Relaxed structures: TiMoC

In TiMoC, one C atom in 8 (site 2 of 2) was replaced by B, N or S. All runs used one cell of 24 atoms, in which the atoms and the lattice relaxed.

B substituting for C (site 2 of 2) in TiMoC (R3m), 1 in 8, relaxed in r2SCAN:
{"group": "R3m", "cell": {"a": 5.974, "c": 29.699}, "sites": [["B", "3a", 0, 0, 0.4384], ["C", "3a", 0, 0, 0.9376], ["C", "9b", 0.0005, 0.5003, 0.6871], ["C", "9b", 0.1667, 0.3334, 0.5212], ["Mo", "3a", 0, 0, 0.3132], ["Mo", "3a", 0, 0, 0.8138], ["Mo", "9b", 0.0048, 0.5024, 0.8138], ["Mo", "9b", 0.1672, 0.3343, 0.6456], ["Ti", "3a", 0, 0, 0.0597], ["Ti", "3a", 0, 0, 0.5603], ["Ti", "9b", 0.0012, 0.5006, 0.0616], ["Ti", "9b", 0.0058, 0.5029, 0.5631]]}

N substituting for C (site 2 of 2) in TiMoC (R3m), 1 in 8, relaxed in r2SCAN:
{"group": "R3m", "cell": {"a": 5.957, "c": 29.416}, "sites": [["C", "3a", 0, 0, 0.0624], ["C", "9b", 0.0005, 0.5002, 0.813], ["C", "9b", 0.0015, 0.5008, 0.3119], ["Mo", "3a", 0, 0, 0.1872], ["Mo", "3a", 0, 0, 0.6866], ["Mo", "9b", 0.1669, 0.3338, 0.0205], ["Mo", "9b", 0.1726, 0.3452, 0.521], ["N", "3a", 0, 0, 0.563], ["Ti", "3a", 0, 0, 0.4406], ["Ti", "3a", 0, 0, 0.9399], ["Ti", "9b", 0.1695, 0.3389, 0.7709], ["Ti", "9b", 0.1704, 0.3408, 0.2694]]}

S substituting for C (site 2 of 2) in TiMoC (R3m), 1 in 8, relaxed in r2SCAN:
{"group": "R3m", "cell": {"a": 6.034, "c": 29.812}, "sites": [["C", "3a", 0, 0, 0.0621], ["C", "9b", 0.0007, 0.5003, 0.3136], ["C", "9b", 0.0024, 0.5012, 0.8118], ["Mo", "3a", 0, 0, 0.1854], ["Mo", "3a", 0, 0, 0.6871], ["Mo", "9b", 0.002, 0.501, 0.6879], ["Mo", "9b", 0.1846, 0.3693, 0.5161], ["S", "3a", 0, 0, 0.5612], ["Ti", "3a", 0, 0, 0.4402], ["Ti", "3a", 0, 0, 0.9419], ["Ti", "9b", 0.0103, 0.5051, 0.9412], ["Ti", "9b", 0.1705, 0.341, 0.77]]}
